Orthorhombic Ta3NbW4 from first principles

The starting structure is that of Ta (Im-3m), with 1/2 of the Ta replaced by W and 1/8 of the Ta replaced by Nb in one ordered arrangement.

r2SCAN: meta-GGA DFT (our DFT code), gave the structure
PBEsol: plane-wave DFT (our DFT code), relaxed for itself

Computing times, on virtual CPUs of a shared AMD EPYC server
Method | k-points | One run
r2SCAN (our DFT code) | 7×7×8 | 69 s on 1 CPU
PBEsol (our DFT code) | 7×7×8 | 39 s on 1 CPU
OFR2 (VASP) | 7×7×8 | not given
r2SCAN+D3(BJ)-ATM (our DFT code) | 7×7×8 | 38 s on 1 CPU
HSE06 (our DFT code) | 6×6×7 | 50 s on 6 CPUs
HISS+SOC (our DFT code) | 6×6×7 | 2.5 min on 16 CPUs
PBEsol+DMFT (w2dynamics) | 8×6×6 | not given
One run is the wall time to compute the 8-atom cell from scratch, at fixed geometry with those k-points, plus any analysis of its bands, orbitals and charges, which differs between methods. DMFT's k-points and times are for primitive cells, which can have fewer atoms, and one run covers its bands and all the iterations of its loop.

The resistivity is only the part that phonons cause in a perfect, ordered crystal, by the Boltzmann equation with harmonic phonons and no thermal expansion. In tests, half of 74 compounds measured 1.1 to 2 times r2SCAN's value, or 1.2 to 2.1 times PBEsol's, in part from their defects. A quarter measured more, carbides often several times as much, and a few about a third less than was computed. Spin-orbit coupling is left out, and can matter with Ta or W: in tests with Ta, W, Re, Ir and Pt, leaving it out put the resistivity 4 to 36% low. The mean over directions is the inverse of the mean conductivity, and is near a polycrystal's value.

Orthorhombic, Cmmm (No. 65), with a = 6.450 Å, b = 9.135 Å, c = 4.558 Å
Nb 2c (0, 1/2, 1/2)
Ta 4i (0, 0.249, 0), 2d (0, 0, 1/2)
W 4g (0.251, 0, 0), 4f (1/4, 1/4, 1/2)

At 0 K, r2SCAN finds no imaginary vibration in a supercell of 96 atoms.

Formation energy (eV/atom): r2SCAN gives −0.078, PBEsol gives −0.085
Volume per atom (Å³): r2SCAN gives 16.79, PBEsol gives 16.48
Resistivity from phonons at 300 K (mean over directions), in μΩ cm: r2SCAN gives 7.31, PBEsol gives 5.60
Bulk modulus (GPa): PBEsol gives 260

It has no band gap in r2SCAN, and the states at the Fermi level are mainly W d and Ta d. It has none in HSE06 or HISS+SOC either. The machine-learned potential PET-MAD-S 1.6 disagrees on the bulk modulus, giving 178 GPa. Dynamical mean-field theory (PBEsol+DMFT in w2dynamics; U = 3 eV and J = 0.48 eV on Nb d) describes the paramagnet at 600 K. Such results depend on U and J. The paramagnet is a Fermi liquid. It has a mass enhancement of 1.0 and no large unscreened d moment.